Relaxed structures: Fe3CoNi3

Films of Fe3CoNi3 with (100) faces were cut to different thicknesses. Each has the bulk's composition, and bare surfaces. Indices refer to the conventional cell of the ordered crystal (Imm2). The in-plane lattice was held at the bulk's, and all atoms relaxed.

The (100) surface of Fe3CoNi3 (Imm2), 3.7 Å film, spin-polarized, relaxed in PBEsol:
21
Lattice="3.4778 0 0 0 17.5674 0 0 0 15.463" pbc="T T F"
Co 1.739 1.212 6.631
Fe 1.739 3.755 6.573
Ni 1.739 6.26 6.587
Fe 1.739 8.811 6.583
Ni 1.739 11.304 6.581
Fe 1.739 13.815 6.57
Ni 1.739 16.33 6.578
Ni 0 2.531 7.731
Fe 0 5.084 7.731
Ni 0 7.551 7.731
Co 0 10.02 7.731
Fe 0 12.507 7.731
Ni 0 15.041 7.731
Fe 0 17.535 7.731
Co 1.739 1.212 8.832
Fe 1.739 3.755 8.89
Ni 1.739 6.26 8.876
Fe 1.739 8.811 8.88
Ni 1.739 11.304 8.882
Fe 1.739 13.815 8.893
Ni 1.739 16.33 8.885

The (100) surface of Fe3CoNi3 (Imm2), 4.9 Å film, spin-polarized, relaxed in PBEsol:
28
Lattice="3.4778 0 0 0 17.5674 0 0 0 16.6945" pbc="T T F"
Fe 1.739 3.796 6.534
Fe 1.739 13.785 6.517
Ni 1.739 16.291 6.531
Co 1.739 1.198 6.612
Ni 1.739 6.281 6.65
Fe 1.739 8.816 6.645
Ni 1.739 11.297 6.65
Ni 0 2.543 7.598
Ni 0 15.028 7.624
Fe 0 17.54 7.6
Fe 0 5.091 7.743
Ni 0 7.542 7.749
Co 0 10.046 7.753
Fe 0 12.503 7.75
Co 1.739 1.263 8.942
Fe 1.739 3.719 8.944
Ni 1.739 16.326 8.946
Fe 1.739 13.875 8.951
Ni 1.739 6.245 9.07
Fe 1.739 8.756 9.094
Ni 1.739 11.326 9.097
Fe 0 0.032 10.05
Ni 0 2.513 10.045
Ni 0 15.065 10.045
Co 0 9.981 10.083
Fe 0 5.001 10.177
Ni 0 7.507 10.164
Fe 0 12.58 10.161

The (100) surface of Fe3CoNi3 (Imm2), 6.2 Å film, spin-polarized, relaxed in PBEsol:
35
Lattice="3.4778 0 0 0 17.5674 0 0 0 17.926" pbc="T T F"
Fe 1.739 3.737 6.538
Fe 1.739 13.829 6.534
Co 1.739 1.192 6.649
Ni 1.739 6.251 6.593
Fe 1.739 8.815 6.565
Ni 1.739 11.309 6.601
Ni 1.739 16.323 6.595
Ni 0 2.537 7.694
Fe 0 5.082 7.693
Ni 0 7.543 7.684
Co 0 10.024 7.704
Fe 0 12.506 7.696
Ni 0 15.037 7.682
Fe 0 17.561 7.686
Co 1.739 1.287 8.963
Fe 1.739 3.735 8.963
Ni 1.739 6.277 8.963
Fe 1.739 8.77 8.963
Ni 1.739 11.287 8.963
Fe 1.739 13.839 8.963
Ni 1.739 16.313 8.963
Ni 0 2.537 10.232
Fe 0 5.082 10.233
Ni 0 7.543 10.242
Co 0 10.024 10.222
Fe 0 12.506 10.23
Ni 0 15.037 10.244
Fe 0 17.561 10.24
Co 1.739 1.192 11.277
Ni 1.739 6.251 11.333
Ni 1.739 11.309 11.325
Ni 1.739 16.323 11.331
Fe 1.739 3.737 11.388
Fe 1.739 8.815 11.361
Fe 1.739 13.829 11.392
